MnSiAl (P42/mmc)

This crystal was built from MnGaAl (P42/mmc) by replacing Ga by Si.

Method
The geometry is from PBEsol (our DFT code, 420 eV cutoff) under symmetry constraints. Single-point runs followed with v2-sregTM (VASP). Values from the hybrid HSE06 (our DFT code) and the machine-learned potential SevenNet-l3i5 follow a separate relaxation.

Computing times, on virtual CPUs of a shared AMD EPYC server
Method | k-points | One run
PBEsol (our DFT code) | 9×9×7 | 35 s on 1 CPU
v2-sregTM (VASP) | 9×9×7 | not given
r2SCAN (our DFT code) | 9×9×7 | 37 s on 1 CPU
HSE12s (our DFT code) | 7×7×6 | 60 s on 4 CPUs
HSE06 (our DFT code) | 7×7×6 | 63 s on 4 CPUs
SevenNet-l3i5 | n/a | under 1 s on 1 CPU
PBEsol+DMFT (w2dynamics) | 10×10×8 | not given
One run is the wall time to compute the 6-atom cell from scratch, at fixed geometry with those k-points, plus any analysis of its bands, orbitals and charges, which differs between methods. DMFT's k-points and times are for primitive cells, which can have fewer atoms, and one run covers its bands and all the iterations of its loop.

The formation energy's elemental references include antiferromagnetic fcc Mn. HSE06 tends to make a metal's bands too wide and its moments too large, so a GGA is often nearer to measurement. v2-sregTM is a simplified and regularised form of Tao and Mo's meta-GGA. The density of states is a broadened average over interpolated bands, and can be 20% or more from the value at the Fermi level itself. Bulk MnSiAl was computed with parallel spins. At its relaxed geometry under PBEsol, the lower of two antiparallel starts ends within 15 meV per magnetic atom, so the true order is left open.

Properties
Property | Method and value
Formation energy (eV/atom) | PBEsol gives −0.270, SevenNet-l3i5 gives −0.330
Spin moment per atom (μB) | PBEsol gives 0.32, HSE06 gives 1.03, v2-sregTM gives 0.37
Volume per atom (Å³) | PBEsol gives 14.16, SevenNet-l3i5 gives 14.93
Bulk modulus (GPa) | PBEsol gives 146, SevenNet-l3i5 gives 154
Density of states at E_F (states/eV per atom) | PBEsol gives 0.50, HSE06 gives 0.33, v2-sregTM gives 0.43
Shear modulus (GPa) | PBEsol gives 85, SevenNet-l3i5 gives 48
Debye temperature from elasticity (K) | PBEsol gives 608, SevenNet-l3i5 gives 466

It has no band gap in PBEsol, and the states at the Fermi level are mainly Mn d. It has none in HSE12s or HSE06 either. Dynamical mean-field theory (PBEsol+DMFT in w2dynamics; U = 6 eV and J = 0.76 eV on Mn d) describes the paramagnet at 600 K. Such results depend on U and J. The paramagnet is a metal whose quasiparticles are damped, so its mass enhancement is rough. It has a mass enhancement of 2.2 and unscreened d moments of up to 0.8 μB.

Stability
At 0 K, PBEsol finds no imaginary vibration at the zone centre, though the hybrid HSE12s in our DFT code finds it unstable, with imaginary vibration at the zone centre (down to 133i cm⁻¹).

Structure
The crystal is tetragonal (P42/mmc). Its primitive cell in POSCAR format:
MnSiAl
1.0
4.0462 0 0
0 4.0462 0
0 0 5.1907
Al Mn Si
2 2 2
Direct
0 0.5 0.5
0.5 0 0
0 0 0.25
0 0 0.75
0 0.5 0
0.5 0 0.5